Relaxed structures: ScZrTi2P2

One point defect at a time was put into ScZrTi2P2: P vacancy (next to 4 Sc, 4 Ti and 1 Zr); Ti vacancy; Ti interstitial. The perfect cell has 30 atoms. Its lattice was held, and the atoms relaxed.

ScZrTi2P2 (I4mm), relaxed in r2SCAN+D3(BJ):
{"group": "I4mm", "cell": {"a": 3.682, "c": 14.339}, "sites": [["P", "2a", 0, 0, 0.1914], ["P", "2a", 0, 0, 0.4505], ["Sc", "2a", 0, 0, 0.0003], ["Ti", "4b", 0, 0.5, 0.321], ["Zr", "2a", 0, 0, 0.6421]]}

A neutral P vacancy (next to 4 Sc, 4 Ti and 1 Zr) in ScZrTi2P2 (I4mm), 30-atom cell, relaxed in r2SCAN:
{"group": "I4", "cell": {"a": 8.29, "c": 14.42}, "sites": [["P", "2a", 0, 0, 0.6063], ["P", "8c", 0.0991, 0.3005, 0.1081], ["P", "8c", 0.1028, 0.3002, 0.8494], ["Sc", "2a", 0, 0, 0.7996], ["Sc", "8c", 0.1015, 0.306, 0.2994], ["Ti", "4b", 0, 0.5, 0.4791], ["Ti", "8c", 0.1, 0.7993, 0.4806], ["Ti", "8c", 0.1009, 0.8001, 0.9797], ["Zr", "2a", 0, 0, 0.1567], ["Zr", "8c", 0.1009, 0.2997, 0.6575]]}

A neutral P vacancy (next to 4 Sc, 4 Ti and 1 Zr) in ScZrTi2P2 (I4mm), 30-atom cell, relaxed in PBEsol:
{"group": "I4", "cell": {"a": 8.197, "c": 14.282}, "sites": [["P", "2a", 0, 0, 0.6068], ["P", "8c", 0.0992, 0.3005, 0.1086], ["P", "8c", 0.1029, 0.3003, 0.8489], ["Sc", "2a", 0, 0, 0.7996], ["Sc", "8c", 0.1013, 0.3055, 0.2995], ["Ti", "4b", 0, 0.5, 0.4789], ["Ti", "8c", 0.1, 0.7997, 0.4805], ["Ti", "8c", 0.1007, 0.8, 0.9795], ["Zr", "2a", 0, 0, 0.1566], ["Zr", "8c", 0.1008, 0.2997, 0.6576]]}

A neutral P vacancy (next to 4 Sc, 4 Ti and 1 Zr) in ScZrTi2P2 (I4mm), 30-atom cell, relaxed in r2SCAN+D3(BJ):
{"group": "I4", "cell": {"a": 8.233, "c": 14.339}, "sites": [["P", "2a", 0, 0, 0.0067], ["P", "8c", 0.0991, 0.3004, 0.5083], ["P", "8c", 0.1027, 0.3003, 0.2491], ["Sc", "2a", 0, 0, 0.1995], ["Sc", "8c", 0.1012, 0.3052, 0.6994], ["Ti", "4b", 0, 0.5, 0.379], ["Ti", "8c", 0.0999, 0.7997, 0.8803], ["Ti", "8c", 0.1011, 0.8002, 0.3796], ["Zr", "2a", 0, 0, 0.5576], ["Zr", "8c", 0.1008, 0.2997, 0.0578]]}

A neutral Ti vacancy in ScZrTi2P2 (I4mm), 30-atom cell, relaxed in r2SCAN:
29
Lattice="-7.4148 3.7074 0 -3.7074 -7.4148 0 -1.8537 5.5611 7.21" pbc="T T T"
Sc -3.711 -3.715 0.023
Sc -7.411 0.008 0.023
P -5.517 -5.568 0.669
P -9.247 -1.884 0.737
P -5.561 -1.854 0.741
P -1.875 -1.823 0.737
P -5.605 1.861 0.669
Ti -5.682 -3.872 2.58
Ti -11.112 -1.925 2.595
Ti -3.743 -1.866 2.588
Ti -7.379 -1.841 2.588
Ti -9.268 0 2.588
Ti -2.019 0.146 2.581
Ti -5.44 0.164 2.58
Ti -7.425 1.925 2.595
Ti -5.395 3.562 2.581
P -5.561 -1.854 4.421
P -9.285 1.886 4.422
P -5.544 5.529 4.422
P -5.599 1.86 4.497
P -9.23 5.555 4.497
Zr -11.118 -0.001 5.131
Zr -7.419 0.001 5.131
Zr -3.717 0.024 5.155
Zr -7.415 3.707 5.16
Zr -3.698 3.683 5.155
Sc -5.561 -1.854 7.204
Sc -9.261 1.827 7.201
Sc -5.569 5.588 7.201

A neutral Ti vacancy in ScZrTi2P2 (I4mm), 30-atom cell, relaxed in PBEsol:
29
Lattice="-7.3318 3.6659 0 -3.6659 -7.3318 0 -1.833 5.4989 7.1409" pbc="T T T"
Sc -3.667 -3.673 0.022
Sc -7.33 0.007 0.022
P -5.456 -5.506 0.658
P -9.145 -1.866 0.726
P -5.499 -1.833 0.732
P -1.852 -1.8 0.726
P -5.542 1.84 0.658
Ti -5.626 -3.83 2.555
Ti -10.993 -1.906 2.565
Ti -3.699 -1.857 2.56
Ti -7.299 -1.809 2.56
Ti -9.165 0 2.563
Ti -2.002 0.144 2.556
Ti -5.372 0.164 2.555
Ti -7.337 1.906 2.565
Ti -5.33 3.522 2.556
P -5.499 -1.833 4.379
P -9.179 1.866 4.385
P -5.485 5.466 4.385
P -5.532 1.84 4.457
P -9.131 5.492 4.457
Zr -10.993 -0.002 5.084
Zr -7.336 0.002 5.084
Zr -3.674 0.019 5.112
Zr -3.658 3.647 5.112
Zr -7.332 3.666 5.116
Sc -5.499 -1.833 7.132
Sc -9.157 1.81 7.13
Sc -5.506 5.522 7.13

A neutral Ti vacancy in ScZrTi2P2 (I4mm), 30-atom cell, relaxed in r2SCAN+D3(BJ):
29
Lattice="-7.3641 3.6821 0 -3.6821 -7.3641 0 -1.841 5.5231 7.1695" pbc="T T T"
Sc -3.685 -3.69 0.022
Sc -7.361 0.008 0.022
P -5.484 -5.531 0.663
P -9.185 -1.872 0.729
P -5.523 -1.841 0.734
P -1.861 -1.81 0.729
P -5.563 1.849 0.663
Ti -5.649 -3.847 2.564
Ti -11.039 -1.913 2.579
Ti -3.717 -1.857 2.572
Ti -7.33 -1.825 2.572
Ti -9.205 0 2.573
Ti -2.01 0.145 2.565
Ti -5.397 0.165 2.564
Ti -7.371 1.913 2.579
Ti -5.354 3.537 2.565
P -5.523 -1.841 4.398
P -9.221 1.874 4.4
P -5.507 5.491 4.4
P -5.557 1.847 4.473
P -9.171 5.517 4.473
Zr -11.042 -0.002 5.105
Zr -7.368 0.002 5.105
Zr -3.692 0.023 5.132
Zr -7.364 3.682 5.135
Zr -3.673 3.659 5.132
Sc -5.523 -1.841 7.161
Sc -9.197 1.816 7.158
Sc -5.531 5.549 7.158

A neutral Ti interstitial in ScZrTi2P2 (I4mm), 30-atom cell, relaxed in r2SCAN:
31
Lattice="-7.4148 3.7074 0 -3.7074 -7.4148 0 -1.8537 5.5611 7.21" pbc="T T T"
Sc -3.778 -7.017 0.04
Sc -7.345 -0.398 0.04
P -5.647 -5.48 0.741
P -9.269 -1.854 0.747
P -5.475 -1.934 0.741
P -1.91 -1.831 0.749
P -5.504 1.831 0.749
Ti -7.415 1.854 2.468
Ti -5.561 -3.707 2.643
Ti -7.388 -1.909 2.596
Ti -3.657 -1.854 2.589
Ti -11.149 -1.799 2.596
Ti -5.562 -0.066 2.577
Ti -9.203 -0.013 2.581
Ti -1.853 0.066 2.577
Ti -3.758 1.854 2.589
Ti -5.627 3.72 2.581
P -5.633 1.787 4.398
P -9.197 1.92 4.398
P -5.561 5.561 4.402
P -5.56 -1.895 4.501
P -9.27 5.602 4.501
Zr -10.891 0.031 5.003
Zr -3.939 3.677 5.003
Zr -7.434 0.001 5.121
Zr -3.707 0 5.116
Zr -7.396 3.707 5.121
Ti -9.269 7.415 6.503
Sc -5.551 1.847 7.186
Sc -9.279 1.861 7.186
Sc -5.561 5.561 7.192

A neutral Ti interstitial in ScZrTi2P2 (I4mm), 30-atom cell, relaxed in PBEsol:
31
Lattice="-7.3318 3.6659 0 -3.6659 -7.3318 0 -1.833 5.4989 7.1409" pbc="T T T"
Sc -3.738 -6.953 0.052
Sc -7.26 -0.379 0.052
P -5.591 -5.412 0.727
P -5.407 -1.919 0.727
P -9.165 -1.833 0.734
P -1.885 -1.812 0.735
P -5.447 1.812 0.735
Ti -7.332 1.833 2.443
Ti -5.499 -3.666 2.614
Ti -7.308 -1.884 2.568
Ti -11.022 -1.781 2.568
Ti -3.611 -1.833 2.566
Ti -5.496 -0.074 2.553
Ti -9.103 -0.014 2.553
Ti -1.835 0.074 2.553
Ti -3.721 1.833 2.566
Ti -5.56 3.68 2.553
P -5.577 1.76 4.362
P -9.086 1.906 4.362
P -5.499 5.499 4.36
P -5.499 -1.875 4.462
P -9.165 5.541 4.462
Zr -10.756 0.037 4.962
Zr -3.907 3.629 4.962
Zr -7.354 -0.004 5.079
Zr -3.666 0 5.074
Zr -7.31 3.67 5.079
Ti -9.165 7.332 6.404
Sc -9.178 1.849 7.117
Sc -5.486 1.817 7.117
Sc -5.499 5.499 7.123

A neutral Ti interstitial in ScZrTi2P2 (I4mm), 30-atom cell, relaxed in r2SCAN+D3(BJ):
31
Lattice="-7.3641 3.6821 0 -3.6821 -7.3641 0 -1.841 5.5231 7.1695" pbc="T T T"
Sc -3.752 -6.978 0.042
Sc -7.294 -0.386 0.042
P -5.61 -5.442 0.731
P -5.436 -1.922 0.731
P -9.205 -1.841 0.739
P -1.898 -1.82 0.74
P -5.466 1.82 0.74
Ti -7.364 1.841 2.454
Ti -5.523 -3.682 2.626
Ti -7.337 -1.893 2.579
Ti -11.073 -1.789 2.579
Ti -3.633 -1.841 2.575
Ti -5.522 -0.065 2.561
Ti -9.142 -0.013 2.566
Ti -1.842 0.065 2.561
Ti -3.731 1.841 2.575
Ti -5.586 3.695 2.566
P -5.596 1.774 4.378
P -9.132 1.908 4.378
P -5.523 5.523 4.38
P -5.522 -1.88 4.477
P -9.206 5.562 4.477
Zr -10.818 0.031 4.98
Zr -3.91 3.651 4.98
Zr -7.383 -0.001 5.099
Zr -3.682 0 5.094
Zr -7.345 3.683 5.099
Ti -9.205 7.364 6.459
Sc -5.512 1.832 7.144
Sc -9.216 1.851 7.144
Sc -5.523 5.523 7.149
